Relaxed structures: Sc3S2

Films of Sc3S2 with (0001) faces were cut to different thicknesses. Each has the bulk's composition, and bare surfaces. The in-plane lattice was held at the bulk's, and all atoms relaxed.

Sc3S2 (R-3c), relaxed in PBEsol:
{"group": "R-3c", "cell": {"a": 6.17, "c": 17.526}, "sites": [["S", "12c", 0, 0, 0.1599], ["Sc", "18e", 0, 0.3229, 0.25]]}

Sc3S2 (R-3c), relaxed in r2SCAN+D3(BJ):
{"group": "R-3c", "cell": {"a": 6.194, "c": 17.668}, "sites": [["S", "12c", 0, 0, 0.1604], ["Sc", "18e", 0, 0.325, 0.25]]}

The (0001) surface of Sc3S2 (R-3c), 5.8 Å film, relaxed in r2SCAN:
10
Lattice="6.2303 0 0 -3.1151 5.3956 0 0 0 18.6056" pbc="T T F"
S 0 3.597 6.43
Sc 2.314 0.006 7.959
Sc 5.068 2.001 7.959
Sc 1.964 3.389 7.959
S 0 0 8.959
S 3.115 1.799 9.647
Sc 0.801 1.792 10.646
Sc -1.964 3.805 10.646
Sc 1.162 5.193 10.646
S 0 3.597 12.176

The (0001) surface of Sc3S2 (R-3c), 5.8 Å film, relaxed in PBEsol:
10
Lattice="6.1704 0 0 -3.0852 5.3438 0 0 0 18.6056" pbc="T T F"
S 0 3.563 6.456
Sc -1.129 1.973 7.99
Sc 1.941 3.379 7.99
Sc -0.812 5.335 7.99
S 0 0 9.001
S 3.085 1.781 9.605
Sc 0.812 1.79 10.615
Sc -1.941 3.746 10.615
Sc 1.129 5.152 10.615
S 0 3.563 12.15

The (0001) surface of Sc3S2 (R-3c), 5.8 Å film, relaxed in r2SCAN+D3(BJ):
10
Lattice="6.1937 0 0 -3.0969 5.3639 0 0 0 18.6056" pbc="T T F"
S 0 3.576 6.419
Sc 2.299 0.008 7.955
Sc 5.037 1.987 7.955
Sc 1.954 3.369 7.955
S 0 0 8.966
S 3.097 1.788 9.64
Sc 0.798 1.78 10.651
Sc -1.954 3.783 10.651
Sc 1.157 5.165 10.651
S 0 3.576 12.187

The (0001) surface of Sc3S2 (R-3c), 8.8 Å film, relaxed in r2SCAN:
15
Lattice="6.2303 0 0 -3.1151 5.3956 0 0 0 21.5264" pbc="T T F"
S 0 3.597 6.403
Sc -1.082 2.007 7.986
Sc 1.918 3.455 7.986
Sc -0.836 5.329 7.986
S 0 0 9.078
S 3.115 1.799 9.443
Sc 4.259 0 10.763
Sc 0.985 1.707 10.763
Sc -2.13 3.689 10.763
S 0 3.597 12.084
S 0 0 12.448
Sc 2.279 0.067 13.541
Sc 5.033 1.94 13.541
Sc 2.034 3.388 13.541
S 3.115 1.799 15.124

The (0001) surface of Sc3S2 (R-3c), 8.8 Å film, relaxed in PBEsol:
15
Lattice="6.1704 0 0 -3.0852 5.3438 0 0 0 21.5264" pbc="T T F"
S 0 3.563 6.437
Sc -1.065 1.978 8.011
Sc 1.904 3.432 8.011
Sc -0.839 5.277 8.011
S 0 0 9.108
S 3.085 1.781 9.456
Sc 4.229 0 10.763
Sc 0.971 1.681 10.763
Sc -2.115 3.663 10.763
S 0 3.563 12.071
S 0 0 12.419
Sc 2.246 0.067 13.515
Sc 4.99 1.912 13.515
Sc 2.02 3.365 13.515
S 3.085 1.781 15.089

The (0001) surface of Sc3S2 (R-3c), 8.8 Å film, relaxed in r2SCAN+D3(BJ):
15
Lattice="6.1937 0 0 -3.0969 5.3639 0 0 0 21.5264" pbc="T T F"
S 0 3.576 6.388
Sc -1.079 1.989 7.969
Sc 1.914 3.435 7.969
Sc -0.835 5.304 7.969
S 0 0 9.085
S 3.097 1.788 9.443
Sc 4.232 0 10.763
Sc 0.981 1.699 10.763
Sc -2.116 3.665 10.763
S 0 3.576 12.084
S 0 0 12.441
Sc 2.262 0.06 13.557
Sc 5.011 1.929 13.557
Sc 2.018 3.375 13.557
S 3.097 1.788 15.139

The (0001) surface of Sc3S2 (R-3c), 11.7 Å film, relaxed in r2SCAN:
20
Lattice="6.2303 0 0 -3.1151 5.3956 0 0 0 24.4473" pbc="T T F"
S 0 3.597 6.415
Sc -1.093 2.017 8.002
Sc 1.915 3.441 8.002
Sc -0.822 5.334 8.002
S 0 0 9.003
S 3.115 1.799 9.454
Sc 0.962 1.749 10.693
Sc -2.081 3.688 10.693
Sc 1.119 5.354 10.693
S 0 3.597 12.158
S 0 0 12.29
Sc -0.962 1.848 13.754
Sc 1.996 3.638 13.754
Sc -1.034 5.305 13.754
S 3.115 1.799 14.993
S 0 3.597 15.444
Sc 4.315 0.156 16.445
Sc 1.093 1.58 16.445
Sc 3.937 3.659 16.445
S 0 0 18.033

The (0001) surface of Sc3S2 (R-3c), 11.7 Å film, relaxed in PBEsol:
20
Lattice="6.1704 0 0 -3.0852 5.3438 0 0 0 24.4473" pbc="T T F"
S 0 3.563 6.472
Sc -1.082 1.993 8.051
Sc 1.901 3.411 8.051
Sc -0.819 5.284 8.051
S 0 0 9.058
S 3.085 1.781 9.498
Sc 0.945 1.724 10.717
Sc -2.065 3.664 10.717
Sc 1.12 5.3 10.717
S 0 3.563 12.148
S 0 0 12.3
Sc -0.945 1.839 13.73
Sc 1.965 3.606 13.73
Sc -1.02 5.243 13.73
S 3.085 1.781 14.949
S 0 3.563 15.39
Sc 4.27 0.152 16.396
Sc 1.082 1.57 16.396
Sc 3.904 3.622 16.396
S 0 0 17.975

The (0001) surface of Sc3S2 (R-3c), 11.7 Å film, relaxed in r2SCAN+D3(BJ):
20
Lattice="6.1937 0 0 -3.0969 5.3639 0 0 0 24.4473" pbc="T T F"
S 0 3.576 6.413
Sc -1.09 2.001 8.001
Sc 1.909 3.419 8.001
Sc -0.819 5.308 8.001
S 0 0 9.02
S 3.097 1.788 9.462
Sc 0.96 1.739 10.703
Sc -2.07 3.663 10.703
Sc 1.111 5.325 10.703
S 0 3.576 12.155
S 0 0 12.292
Sc -0.96 1.837 13.744
Sc 1.986 3.615 13.744
Sc -1.027 5.277 13.744
S 3.097 1.788 14.985
S 0 3.576 15.428
Sc 4.285 0.157 16.446
Sc 1.09 1.575 16.446
Sc 3.915 3.632 16.446
S 0 0 18.035
